Relaxed structures: FeCo2

Films of FeCo2 with (11-20) faces were cut to different thicknesses. Each has the bulk's composition, and bare surfaces. Indices refer to the conventional cell of the ordered crystal (P-3m1). On the cubic axes of the simpler crystal in which Fe and Co aren't told apart, (11-20) is of the type {110}. The in-plane lattice was held at the bulk's, and all atoms relaxed.

The (11-20) surface of FeCo2 (P-3m1), 3.7 Å film, spin-polarized, relaxed in PBEsol (Quantum ESPRESSO):
9
Lattice="6.0825 0 0 0 4.2743 0 0 0 15.4732" pbc="T T F"
Fe 3.041 2.137 6.544
Co 0.99 0.693 6.629
Co 5.092 3.582 6.629
Fe 3.041 0 7.737
Co 5.07 1.444 7.737
Co 1.013 2.83 7.737
Co 0.99 0.693 8.844
Co 5.092 3.582 8.844
Fe 3.041 2.137 8.929

The (11-20) surface of FeCo2 (P-3m1), 4.9 Å film, spin-polarized, relaxed in PBEsol (Quantum ESPRESSO):
12
Lattice="6.0825 0 0 0 4.2743 0 0 0 16.7097" pbc="T T F"
Fe 3.041 2.137 6.492
Co 1.009 0.671 6.67
Co 5.073 3.604 6.67
Fe 3.041 0 7.697
Co 5.081 1.469 7.682
Co 1.002 2.806 7.682
Co 1.002 0.669 9.028
Fe 3.041 2.137 9.013
Co 5.081 3.606 9.028
Co 5.073 1.466 10.039
Co 1.009 2.808 10.039
Fe 3.041 0 10.218

The (11-20) surface of FeCo2 (P-3m1), 6.2 Å film, spin-polarized, relaxed in PBEsol (Quantum ESPRESSO):
15
Lattice="6.0825 0 0 0 4.2743 0 0 0 17.9463" pbc="T T F"
Fe 3.041 2.137 6.481
Co 1.005 0.697 6.642
Co 5.077 3.577 6.642
Fe 3.041 0 7.676
Co 5.08 1.448 7.711
Co 1.002 2.827 7.711
Co 0.971 0.694 8.973
Fe 3.041 2.137 8.973
Co 5.112 3.58 8.973
Co 5.08 1.448 10.235
Co 1.002 2.827 10.235
Fe 3.041 0 10.271
Co 1.005 0.697 11.305
Co 5.077 3.577 11.305
Fe 3.041 2.137 11.465
